Crystal record: Eu2FeAl8 (P4/mmm)

The starting structure is that of Dy2FeGa8 (P4/mmm), with Dy replaced by Eu, and Ga replaced by Al.

VASP relaxed the atoms and the lattice in PBE+U, with PBE PAW potentials (Al, Fe_pv, Eu), a 520 eV cutoff, Gaussian smearing of 0.1 eV, U = 6 eV on Eu f and 5×5×2 k-points along the computed cell's own vectors. The spins are collinear and spin–orbit coupling is left out, so no moment has an orbital part. An atom's moment is the part within a sphere round it, so the atoms' moments needn't add up to the cell's. In a test, a search of spin orders like the one below ended with antiparallel spins for three in four known antiferromagnets, and with parallel ones for seven in eight ferromagnets.

Computing times, on virtual CPUs of a shared Intel Xeon server
Method | k-points | Work | Runs | Total CPU time
PBE+U (VASP) | 5×5×2 | 1 cell of 22 atoms, relaxed | 7 | 12 h
A total includes any relaxation, mostly from another method's geometry, and further runs for band edges, spin states, other properties or references, whose cells and meshes can differ.

The PBE+U formation energy is against the pure elements, each relaxed by the same method, and has no fitted corrections. In a test on known compounds, such values lay typically 0.05 eV per atom from measured enthalpies, and over 0.18 in one case of ten. It doesn't show whether the crystal is stable against other compounds.

Net spin moment of the 22-atom cell: PBE+U gives 0.00 μB
Formation energy: PBE+U gives −0.171 eV/atom
Volume: PBE+U gives 19.21 Å³ per atom

In PBE+U the state given has antiparallel spins that cancel, and no gap or one of under 0.1 eV. Its spins started with sizes of 7 μB on Eu. The cell was doubled to hold this order. The crystal was first relaxed from a start with the spin of Eu opposed to those of the 3d metals, and two other patterns of signs were then tried at that geometry. The lower lay 18 meV per atom of Eu below the first state, so it was relaxed in its turn and is the one given. The first had antiparallel spins that don't cancel, with a net moment of 27.64 μB for this cell. An order that wasn't tried may lie lower. The relaxation kept the symmetry of the atoms and their starting spins. Any distortions of under 0.02 Å were then averaged out.

The crystal is tetragonal (P4/mmm). Its 22-atom cell in fractional coordinates:
a, b, c = 6.083, 6.083, 11.421 Å; α, β, γ = 90°, 90°, 90°
Al 0.75 0.75 0.1131
Al 0.75 0.25 0.1131
Al 0.75 0.75 0.8869
Al 0.75 0.25 0.8869
Al 0.75 0.75 0.5
Al 0.75 0.25 0.5
Al 0.5 0 0.3094
Al 0.5 0 0.6906
Al 0.25 0.25 0.1131
Al 0.25 0.75 0.1131
Al 0.25 0.25 0.8869
Al 0.25 0.75 0.8869
Al 0.25 0.25 0.5
Al 0.25 0.75 0.5
Al 0 0.5 0.3094
Al 0 0.5 0.6906
Fe 0 0 0
Fe 0.5 0.5 0
Eu 0 0 0.3053
Eu 0 0 0.6947
Eu 0.5 0.5 0.3053
Eu 0.5 0.5 0.6947

Spin moments in μB, in the same order of atoms:
PBE+U: 0.00 0.00 0.00 0.00 0.00 0.00 0.00 0.00 0.00 0.00 0.00 0.00 0.00 0.00 0.00 0.00 0.00 0.00 6.67 −6.67 −6.67 6.67